Relaxed structures: VNbCN

Hydrostatic pressure was applied to VNbCN. The atoms and the lattice relaxed at each pressure.

VNbCN (C2/m), relaxed in PBEsol (VASP):
{"group": "C2/m", "cell": {"a": 10.087, "b": 3.028, "c": 5.242, "beta": 100.33}, "sites": [["C", "4i", 0.2444, 0.5, 0.7588], ["N", "2b", 0, 0.5, 0], ["N", "2c", 0, 0, 0.5], ["Nb", "4i", 0.1269, 0.5, 0.3629], ["V", "4i", 0.1413, 0, 0.8821]]}

VNbCN (C2/m), at 3 GPa, relaxed in r2SCAN (VASP):
{"group": "C2/m", "cell": {"a": 10.131, "b": 3.04, "c": 5.266, "beta": 100.37}, "sites": [["C", "4i", 0.2446, 0.5, 0.7572], ["N", "2b", 0, 0.5, 0], ["N", "2c", 0, 0, 0.5], ["Nb", "4i", 0.1266, 0.5, 0.3608], ["V", "4i", 0.1427, 0, 0.8818]]}

VNbCN (C2/m), at 3 GPa, relaxed in PBEsol (VASP):
{"group": "C2/m", "cell": {"a": 10.05, "b": 3.019, "c": 5.228, "beta": 100.28}, "sites": [["C", "4i", 0.2442, 0.5, 0.759], ["N", "2b", 0, 0.5, 0], ["N", "2c", 0, 0, 0.5], ["Nb", "4i", 0.1271, 0.5, 0.3634], ["V", "4i", 0.1407, 0, 0.8825]]}

VNbCN (C2/m), at 6 GPa, relaxed in r2SCAN (VASP):
{"group": "C2/m", "cell": {"a": 10.098, "b": 3.03, "c": 5.249, "beta": 100.33}, "sites": [["C", "4i", 0.2444, 0.5, 0.7575], ["N", "2b", 0, 0.5, 0], ["N", "2c", 0, 0, 0.5], ["Nb", "4i", 0.1267, 0.5, 0.3613], ["V", "4i", 0.1422, 0, 0.8821]]}

VNbCN (C2/m), at 6 GPa, relaxed in PBEsol (VASP):
{"group": "C2/m", "cell": {"a": 10.019, "b": 3.01, "c": 5.211, "beta": 100.28}, "sites": [["C", "4i", 0.2441, 0.5, 0.7593], ["N", "2b", 0, 0.5, 0], ["N", "2c", 0, 0, 0.5], ["Nb", "4i", 0.1271, 0.5, 0.3636], ["V", "4i", 0.1404, 0, 0.8823]]}

VNbCN (C2/m), at 9 GPa, relaxed in r2SCAN (VASP):
{"group": "C2/m", "cell": {"a": 10.065, "b": 3.021, "c": 5.233, "beta": 100.3}, "sites": [["C", "4i", 0.2443, 0.5, 0.7577], ["N", "2b", 0, 0.5, 0], ["N", "2c", 0, 0, 0.5], ["Nb", "4i", 0.1269, 0.5, 0.3618], ["V", "4i", 0.1418, 0, 0.8823]]}

VNbCN (C2/m), at 9 GPa, relaxed in PBEsol (VASP):
{"group": "C2/m", "cell": {"a": 9.987, "b": 3.001, "c": 5.195, "beta": 100.24}, "sites": [["C", "4i", 0.244, 0.5, 0.7595], ["N", "2b", 0, 0.5, 0], ["N", "2c", 0, 0, 0.5], ["Nb", "4i", 0.1273, 0.5, 0.364], ["V", "4i", 0.1399, 0, 0.8826]]}

VNbCN (C2/m), at 12 GPa, relaxed in r2SCAN (VASP):
{"group": "C2/m", "cell": {"a": 10.034, "b": 3.013, "c": 5.218, "beta": 100.27}, "sites": [["C", "4i", 0.2441, 0.5, 0.758], ["N", "2b", 0, 0.5, 0], ["N", "2c", 0, 0, 0.5], ["Nb", "4i", 0.127, 0.5, 0.3622], ["V", "4i", 0.1414, 0, 0.8825]]}

VNbCN (C2/m), at 12 GPa, relaxed in PBEsol (VASP):
{"group": "C2/m", "cell": {"a": 9.956, "b": 2.993, "c": 5.181, "beta": 100.21}, "sites": [["C", "4i", 0.2439, 0.5, 0.7597], ["N", "2b", 0, 0.5, 0], ["N", "2c", 0, 0, 0.5], ["Nb", "4i", 0.1273, 0.5, 0.3643], ["V", "4i", 0.1395, 0, 0.8827]]}
